HfTi3Al2 (P-3m1)

The starting structure is a calculated one from the Alexandria database (agm003431992).

Our DFT code relaxed the cell in PBEsol, with our DFT code's soft PAW datasets, plane waves to 420 eV, Gaussian smearing of 0.1 eV. That geometry also served for the hybrid HSE06 (our DFT code). A copy was also relaxed with the machine-learned potential MACE-MPA-0 and r2SCAN (VASP).

Computing times, on virtual CPUs of a shared AMD EPYC server
Method | k-points | One run
PBEsol (our DFT code) | 9×9×6 | 25 s on 1 CPU
r2SCAN (VASP) | 9×9×6 | not given
r2SCAN-L (VASP) | 9×9×6 | not given
HSE06 (our DFT code) | 9×9×6 | 49 s on 6 CPUs
RPA@r2SCAN (VASP) | n/a | not given
MACE-MPA-0 | n/a | under 1 s on 1 CPU
One run is the wall time to compute the 6-atom cell from scratch, at fixed geometry with those k-points, plus any analysis of its bands, orbitals and charges, which differs between methods. The RPA's time for a cell covers about twenty starts of its program, on the primitive cell and several k-meshes, which count as one run.

HSE06 tends to make a metal's bands too wide and its moments too large, so a GGA is often nearer to measurement. The density of states is a broadened average over interpolated bands, and can be 20% or more from the value at the Fermi level itself.

{"space_group": "P-3m1 (No. 164)", "abc_angstrom": [4.574, 4.574, 5.593], "angles": [90, 90, 120], "sites": [["Al", "2d", 0.6667, 0.3333, 0.2518], ["Ti", "1b", 0, 0, 0.5], ["Ti", "2d", 0.3333, 0.6667, 0.2574], ["Hf", "1a", 0, 0, 0]]}

Property | Method and value
Formation energy (eV/atom) | PBEsol gives −0.316, MACE-MPA-0 gives −0.323, r2SCAN gives −0.351
Volume per atom (Å³) | PBEsol gives 16.89, MACE-MPA-0 gives 17.34, r2SCAN gives 17.25
Bulk modulus (GPa) | PBEsol gives 120, MACE-MPA-0 gives 137
Density of states at E_F (states/eV per atom) | PBEsol gives 1.03, HSE06 gives 0.71, r2SCAN gives 0.96
Shear modulus (GPa) | PBEsol gives 70, MACE-MPA-0 gives 82
Debye temperature from elasticity (K) | PBEsol gives 434, MACE-MPA-0 gives 473
Highest phonon at Γ (cm⁻¹) | PBEsol gives 349, MACE-MPA-0 gives 342

It has no band gap in PBEsol, and the states at the Fermi level are mainly Ti d. It has none in HSE06 either.

At 0 K, PBEsol finds no imaginary vibration at the zone centre. The RPA's numerical error is about 5 meV per atom in a crystal with a clear gap and 15 in one without, or at times three times that, so it doesn't resolve smaller differences. In RPA@r2SCAN (VASP), at the PBEsol geometry and so with some strain energy, this crystal's formation energy from the elements is −0.307 eV/atom.